Relaxed structures: SnGe6Si

In SnGe6Si, a fraction x of the Ge atoms was replaced by C. Every composition used one cell of 8 atoms with 6 of these sites, and the atoms and the lattice relaxed.

SnGe6Si (I-4), relaxed in HSE06 (VASP):
{"group": "I-4", "cell": {"a": 5.756, "c": 11.512}, "sites": [["Ge", "2a", 0, 0, 0], ["Ge", "2c", 0, 0.5, 0.25], ["Ge", "8g", 0.2336, 0.7425, 0.3807], ["Si", "2b", 0, 0, 0.5], ["Sn", "2d", 0, 0.5, 0.75]]}

SnGe6Si (I-4), relaxed in PBEsol (VASP):
{"group": "I-4", "cell": {"a": 5.747, "c": 11.482}, "sites": [["Ge", "2a", 0, 0, 0], ["Ge", "2c", 0, 0.5, 0.25], ["Ge", "8g", 0.2333, 0.742, 0.3809], ["Si", "2b", 0, 0, 0.5], ["Sn", "2d", 0, 0.5, 0.75]]}

SnGe6Si (I-4), relaxed in r2SCAN+D3(BJ) (GPAW):
{"group": "I-4", "cell": {"a": 5.731, "c": 11.454}, "sites": [["Ge", "2a", 0, 0, 0], ["Ge", "2c", 0, 0.5, 0.25], ["Ge", "8g", 0.234, 0.7419, 0.3806], ["Si", "2b", 0, 0, 0.5], ["Sn", "2d", 0, 0.5, 0.75]]}

SnGe4C2Si (I-4), relaxed in PBEsol (VASP):
{"group": "I-4", "cell": {"a": 5.258, "c": 9.982}, "sites": [["C", "2a", 0, 0, 0], ["C", "2c", 0, 0.5, 0.25], ["Ge", "8g", 0.1755, 0.2637, 0.1199], ["Si", "2b", 0, 0, 0.5], ["Sn", "2d", 0, 0.5, 0.75]]}

SnGe4C2Si (I-4), relaxed in r2SCAN (VASP):
{"group": "I-4", "cell": {"a": 5.265, "c": 10.072}, "sites": [["C", "2a", 0, 0, 0], ["C", "2c", 0, 0.5, 0.25], ["Ge", "8g", 0.1784, 0.2634, 0.1202], ["Si", "2b", 0, 0, 0.5], ["Sn", "2d", 0, 0.5, 0.75]]}

SnGe2C4Si (I-4), relaxed in HSE06 (VASP):
{"group": "I-4", "cell": {"a": 4.623, "c": 9.224}, "sites": [["C", "8g", 0.2252, 0.7434, 0.3843], ["Ge", "2a", 0, 0, 0], ["Ge", "2c", 0, 0.5, 0.25], ["Si", "2b", 0, 0, 0.5], ["Sn", "2d", 0, 0.5, 0.75]]}

SnGe2C4Si (I-4), relaxed in PBEsol (VASP):
{"group": "I-4", "cell": {"a": 4.63, "c": 9.232}, "sites": [["C", "8g", 0.2249, 0.743, 0.3845], ["Ge", "2a", 0, 0, 0], ["Ge", "2c", 0, 0.5, 0.25], ["Si", "2b", 0, 0, 0.5], ["Sn", "2d", 0, 0.5, 0.75]]}

SnGe2C4Si (I-4), relaxed in r2SCAN (VASP):
{"group": "I-4", "cell": {"a": 4.636, "c": 9.251}, "sites": [["C", "8g", 0.2245, 0.7437, 0.3846], ["Ge", "2a", 0, 0, 0], ["Ge", "2c", 0, 0.5, 0.25], ["Si", "2b", 0, 0, 0.5], ["Sn", "2d", 0, 0.5, 0.75]]}

SnGe2C4Si (I-4), relaxed in r2SCAN+D3(BJ) (GPAW):
{"group": "I-4", "cell": {"a": 4.623, "c": 9.224}, "sites": [["C", "8g", 0.2254, 0.7441, 0.3843], ["Ge", "2a", 0, 0, 0], ["Ge", "2c", 0, 0.5, 0.25], ["Si", "2b", 0, 0, 0.5], ["Sn", "2d", 0, 0.5, 0.75]]}

SnGeC5Si (I-4), relaxed in PBEsol (VASP):
{"group": "I-4", "cell": {"a": 4.38, "c": 8.819}, "sites": [["C", "2a", 0, 0, 0], ["C", "8g", 0.2021, 0.2316, 0.1023], ["Ge", "2c", 0, 0.5, 0.25], ["Si", "2b", 0, 0, 0.5], ["Sn", "2d", 0, 0.5, 0.75]]}

SnGeC5Si (I-4), relaxed in r2SCAN (VASP):
{"group": "I-4", "cell": {"a": 4.389, "c": 8.862}, "sites": [["C", "2a", 0, 0, 0], ["C", "8g", 0.2047, 0.2337, 0.1029], ["Ge", "2c", 0, 0.5, 0.25], ["Si", "2b", 0, 0, 0.5], ["Sn", "2d", 0, 0.5, 0.75]]}

SnC6Si (I-4), relaxed in PBEsol (VASP):
{"group": "I-4", "cell": {"a": 4.235, "c": 7.834}, "sites": [["C", "2a", 0, 0, 0], ["C", "2c", 0, 0.5, 0.25], ["C", "8g", 0.1708, 0.2714, 0.1175], ["Si", "2b", 0, 0, 0.5], ["Sn", "2d", 0, 0.5, 0.75]]}

SnC6Si (I-4), relaxed in r2SCAN (VASP):
{"group": "I-4", "cell": {"a": 4.244, "c": 7.9}, "sites": [["C", "2a", 0, 0, 0], ["C", "2c", 0, 0.5, 0.25], ["C", "8g", 0.1751, 0.2723, 0.1177], ["Si", "2b", 0, 0, 0.5], ["Sn", "2d", 0, 0.5, 0.75]]}
